Computed properties of TaTi2NbO8 (Pmmm)

TaTi2NbO8 was modelled from TaNb3O8 (Pmmm; itself made from NbO2 by substitution) by replacing 66.7% of the Nb by Ti in an ordered pattern.

We optimised the atoms and lattice with plane-wave r2SCAN in VASP, keeping the symmetry. For comparison we relaxed it with PBEsol (Quantum ESPRESSO) and the machine-learned potential MACE-MPA-0.

Computing times, on virtual CPUs of a shared Intel Xeon server
Method | k-points | One run
r2SCAN (VASP) | 10×4×4 | not given
r2SCAN (GPAW) | 10×4×4 | 14 min on 8 CPUs
PBEsol (Quantum ESPRESSO) | 10×4×4 | not given
LAK (VASP) | 10×4×4 | not given
HSE06 (VASP) | 6×3×3 | not given
MACE-MPA-0 | n/a | under 1 s on 1 CPU
One run is the wall time to compute the 12-atom cell from scratch, at fixed geometry with those k-points, plus any analysis of its bands, orbitals and charges, which differs between methods.

r2SCAN tends to overstate a metal's moments. The spins were started parallel, and another order may lie lower.

Method | Formation energy (eV/atom) | Spin moment per atom (μB) | Volume per atom (Å³) | Bulk modulus (GPa)
r2SCAN | −3.124 | 0.14 | 11.22 | n/a
PBEsol | n/a | 0.05 | n/a | n/a
MACE-MPA-0 | −2.956 | n/a | 11.49 | 199

It has no band gap in r2SCAN, and the states at the Fermi level are mainly Ti d and Nb d. Local-orbital PBEsol in the program CP2K has no result, as it failed a test of convergence.

At 0 K, MACE-MPA-0 finds it unstable, with imaginary vibration at the zone centre (down to 42i cm⁻¹).

{"space_group": "Pmmm (No. 47)", "abc_angstrom": [3.019, 6.614, 6.74], "angles": [90, 90, 90], "sites": [["O", "2q", 0, 0, 0.3031], ["O", "2p", 0.5, 0.3012, 0.5], ["O", "2r", 0, 0.5, 0.2032], ["O", "2o", 0.5, 0.1943, 0], ["Ti", "1a", 0, 0, 0], ["Nb", "1f", 0.5, 0.5, 0], ["Ti", "1g", 0, 0.5, 0.5], ["Ta", "1d", 0.5, 0, 0.5]]}